Relaxed structures: Al

One point defect at a time was put into pure Al: Al vacancy; Al interstitial; H interstitial. The perfect cell has 48 atoms. Its lattice was held, and the atoms relaxed.

A neutral Al vacancy in Al (P63/mmc), 48-atom cell, relaxed in PBEsol (GPAW):
{"group": "P-62m", "cell": {"a": 9.85, "c": 9.353}, "sites": [["Al", "1a", 0, 0, 0], ["Al", "2c", "1/3", "2/3", 0], ["Al", "2d", "1/3", "2/3", 0.5], ["Al", "3f", 0, 0.5, 0], ["Al", "3g", 0, 0.4981, 0.5], ["Al", "6i", 0, 0.3315, 0.2513], ["Al", "6i", 0, 0.8348, 0.255], ["Al", "6j", 0.1654, 0.8338, 0], ["Al", "6k", 0.1629, 0.8344, 0.5], ["Al", "12l", 0.1661, 0.6655, 0.2503]]}

A neutral Al interstitial in Al (P63/mmc), 48-atom cell, relaxed in PBEsol (GPAW):
{"group": "C2/m", "cell": {"a": 9.85, "b": 17.06, "c": 9.353, "beta": 90.0}, "sites": [["Al", "2d", 0, 0.5, 0.5], ["Al", "4i", 0.0756, 0.5, 0.1388], ["Al", "4i", 0.0813, 0, 0.6243], ["Al", "4i", 0.0927, 0, 0.128], ["Al", "4i", 0.1634, 0.5, 0.6958], ["Al", "8j", 0.0795, 0.3302, 0.1363], ["Al", "8j", 0.0828, 0.1679, 0.1238], ["Al", "8j", 0.0839, 0.1777, 0.6288], ["Al", "8j", 0.0871, 0.3448, 0.6252], ["Al", "8j", 0.1439, 0.0928, 0.3831], ["Al", "8j", 0.1578, 0.0824, 0.8714], ["Al", "8j", 0.1659, 0.2527, 0.3779], ["Al", "8j", 0.1663, 0.4072, 0.9078], ["Al", "8j", 0.1688, 0.2486, 0.8763], ["Al", "8j", 0.1852, 0.4141, 0.3707]]}

A neutral H interstitial in Al (P63/mmc), 48-atom cell, relaxed in PBEsol (GPAW):
{"group": "P31m", "cell": {"a": 9.85, "c": 9.353}, "sites": [["Al", "3c", 0, 0.1667, 0.6222], ["Al", "3c", 0, 0.1709, 0.1259], ["Al", "3c", 0, 0.332, 0.8732], ["Al", "3c", 0, 0.3344, 0.3736], ["Al", "3c", 0, 0.6654, 0.6213], ["Al", "3c", 0, 0.668, 0.1218], ["Al", "3c", 0, 0.8289, 0.8691], ["Al", "3c", 0, 0.8333, 0.3731], ["Al", "6d", 0.1665, 0.6668, 0.3723], ["Al", "6d", 0.1666, 0.4997, 0.6227], ["Al", "6d", 0.1666, 0.665, 0.8721], ["Al", "6d", 0.1666, 0.5016, 0.1229], ["H", "1a", 0, 0, 0.9945]]}
